Relaxed structures: NbRu3

In NbRu3, every Nb atom was replaced by Mo, Ta or W. Each began in the structure of NbRu3, and the atoms and the lattice relaxed within its symmetry.

NbRu3 (Pm-3m), relaxed in BLYP (Quantum ESPRESSO):
{"group": "Pm-3m", "cell": {"a": 3.95}, "sites": [["Nb", "1a", 0, 0, 0], ["Ru", "3c", 0, 0.5, 0.5]]}

MoRu3 (Pm-3m), relaxed in PBEsol (VASP):
{"group": "Pm-3m", "cell": {"a": 3.809}, "sites": [["Mo", "1a", 0, 0, 0], ["Ru", "3c", 0, 0.5, 0.5]]}

MoRu3 (Pm-3m), relaxed in r2SCAN+rVV10 (VASP):
{"group": "Pm-3m", "cell": {"a": 3.824}, "sites": [["Mo", "1a", 0, 0, 0], ["Ru", "3c", 0, 0.5, 0.5]]}

MoRu3 (Pm-3m), relaxed in PBE (SIESTA):
{"group": "Pm-3m", "cell": {"a": 3.855}, "sites": [["Mo", "1a", 0, 0, 0], ["Ru", "3c", 0, 0.5, 0.5]]}

TaRu3 (Pm-3m), relaxed in r2SCAN+rVV10 (VASP):
{"group": "Pm-3m", "cell": {"a": 3.87}, "sites": [["Ru", "3c", 0, 0.5, 0.5], ["Ta", "1a", 0, 0, 0]]}

WRu3 (Pm-3m), relaxed in PBEsol (VASP):
{"group": "Pm-3m", "cell": {"a": 3.818}, "sites": [["Ru", "3c", 0, 0.5, 0.5], ["W", "1a", 0, 0, 0]]}

WRu3 (Pm-3m), relaxed in BLYP (Quantum ESPRESSO):
{"group": "Pm-3m", "cell": {"a": 3.912}, "sites": [["Ru", "3c", 0, 0.5, 0.5], ["W", "1a", 0, 0, 0]]}

WRu3 (Pm-3m), relaxed in r2SCAN+rVV10 (VASP):
{"group": "Pm-3m", "cell": {"a": 3.831}, "sites": [["Ru", "3c", 0, 0.5, 0.5], ["W", "1a", 0, 0, 0]]}

WRu3 (Pm-3m), held on the lattice of NbRu3, relaxed in PBEsol (VASP):
{"group": "Pm-3m", "cell": {"a": 3.85}, "sites": [["Ru", "3c", 0, 0.5, 0.5], ["W", "1a", 0, 0, 0]]}

WRu3 (Pm-3m), held on the lattice of NbRu3, relaxed in r2SCAN+rVV10 (VASP):
{"group": "Pm-3m", "cell": {"a": 3.867}, "sites": [["Ru", "3c", 0, 0.5, 0.5], ["W", "1a", 0, 0, 0]]}
